Computed properties of CdMg2SO2 (Cm)

CdMg2SO2 was modelled from CdZn2O3 (P3m1; itself made from ZnO by substitution) by replacing Zn by Mg, then replacing 33.3% of the O by S in an ordered pattern.

How was it computed?
We optimised the atoms and lattice with plane-wave r2SCAN, keeping the symmetry. We then ran the hybrid HSE06 on the result. For comparison we relaxed it with PBEsol.

Computing times, on virtual CPUs of a shared AMD EPYC server
Method | k-points | One run
r2SCAN | 7×7×7 | 3.2 min on 1 CPU
PBEsol | 7×7×7 | 2.2 min on 1 CPU
DSH | 4×4×4 | 1.8 min on 2 CPUs
HSE06 | 5×5×5 | 58 s on 4 CPUs
One run is the wall time to compute the 12-atom cell from scratch, at fixed geometry with those k-points, plus any analysis of its bands, orbitals and charges, which differs between methods. One run of DSH leaves out the run for its permittivity. Semilocal runs correct the energies, forces and stresses of HSE06 for a coarse k-mesh, and a single run's time leaves them out.

The formation energy's elemental references include the S8 molecule. The HSE06 k-mesh is coarse, which can put its gap about 0.05 eV off.

What does the calculation predict?
Band gap (eV): r2SCAN gives 1.09, HSE06 gives 1.65, PBEsol gives 0.50
Formation energy (eV/atom): r2SCAN gives −1.887, PBEsol gives −1.706
Volume per atom (Å³): r2SCAN gives 15.85, PBEsol gives 15.73
Bulk modulus (GPa): PBEsol gives 81

In r2SCAN the gap is direct in this ordered cell; the valence edge is mainly S p. The hybrid DSH in a DFT program disagrees on the band gap, giving 2.47 eV.

What is known of its stability?
At 0 K, r2SCAN finds no imaginary vibration at the zone centre. Its r2SCAN energy of mixing from CdMg2O3 and CdMg2S3 in the P3m1 structure is +66 meV/atom.

Where are the atoms?
The crystal is monoclinic (Cm). Its primitive cell in extended XYZ format, in Å:
12
Lattice="-3.5766 0 0 0 5.9916 0.254 1.7883 -3.3658 -9.0165" pbc="T T T"
S 0 4.285 -0.657
S 0 1.452 -3.738
O -1.788 1.122 -0.251
O -1.788 -1.228 -4.11
O -1.788 2.808 -6.54
O 0 -0.238 -6.743
Mg -1.788 -2.955 -8.734
Mg 0 -0.378 -8.699
Mg -1.788 -1.175 -6.046
Mg 0 1.756 -6.151
Cd 0 3.784 -3.175
Cd -1.788 0.346 -2.428